MoNi3Al2 (P4/mmm)

MoNi3Al2 was modelled from MoRh3Al2 (P4/mmm) by replacing Rh by Ni.

Our DFT code relaxed the cell in r2SCAN, with our DFT code's soft PAW datasets, plane waves to 500 eV, Gaussian smearing of 0.1 eV. That geometry also served for RPA@r2SCAN (VASP). A copy was also relaxed with the hybrid HSE06 (our DFT code) and PBEsol (our DFT code).

Computing times, on virtual CPUs of a shared AMD EPYC server
Method | k-points | One run
r2SCAN (our DFT code) | 13×13×4 | 34 s on 1 CPU
PBEsol (our DFT code) | 13×13×4 | 25 s on 1 CPU
rSCAN (VASP) | 13×13×4 | not given
HSE06 (our DFT code) | 11×11×3 | 55 s on 2 CPUs
RPA@r2SCAN (VASP) | n/a | not given
One run is the wall time to compute the 6-atom cell from scratch, at fixed geometry with those k-points, plus any analysis of its bands, orbitals and charges, which differs between methods. The RPA's time for a cell covers about twenty starts of its program, on the primitive cell and several k-meshes, which count as one run.

The properties listed below are for a state with no moment on Ni. The RPA's numerical error is about 5 meV per atom in a crystal with a clear gap and 15 in one without, or at times three times that, so it doesn't resolve smaller differences. Its formation energies count from magnetic elements whose own energies can be 0.1 to 0.2 eV per atom off. HSE06 tends to make a metal's bands too wide and its moments too large, so a GGA is often nearer to measurement. The density of states is a broadened average over interpolated bands, and can be 20% or more from the value at the Fermi level itself.

The crystal is tetragonal (P4/mmm). Its primitive cell in extended XYZ format, in Å:
6
Lattice="2.735 0 0 0 2.735 0 0 0 9.7005" pbc="T T T"
Al 0 0 3.316
Al 0 0 6.384
Mo 0 0 0
Ni 1.367 1.367 4.85
Ni 1.367 1.367 1.798
Ni 1.367 1.367 7.903

At 0 K, r2SCAN finds no imaginary vibration at the zone centre.

Property | r2SCAN | HSE06 | PBEsol | RPA@r2SCAN
Formation energy (eV/atom) | −0.418 | −0.404 | −0.435 | −0.374
Volume per atom (Å³) | 12.09 | 12.02 | 12.02 | n/a
Bulk modulus (GPa) | n/a | 200 | 200 | n/a
Density of states at E_F (states/eV per atom) | 0.64 | 0.41 | 0.66 | n/a
Shear modulus (GPa) | n/a | 89 | 87 | n/a
Debye temperature from elasticity (K) | n/a | 501 | 495 | n/a
Highest phonon at Γ (cm⁻¹) | 335 | 330 | 330 | n/a

It has no band gap in r2SCAN, and the states at the Fermi level are mainly Ni d and Mo d. It has none in HSE06 either. The machine-learned potential PET-OMat-S disagrees on the shear modulus, giving 62 GPa.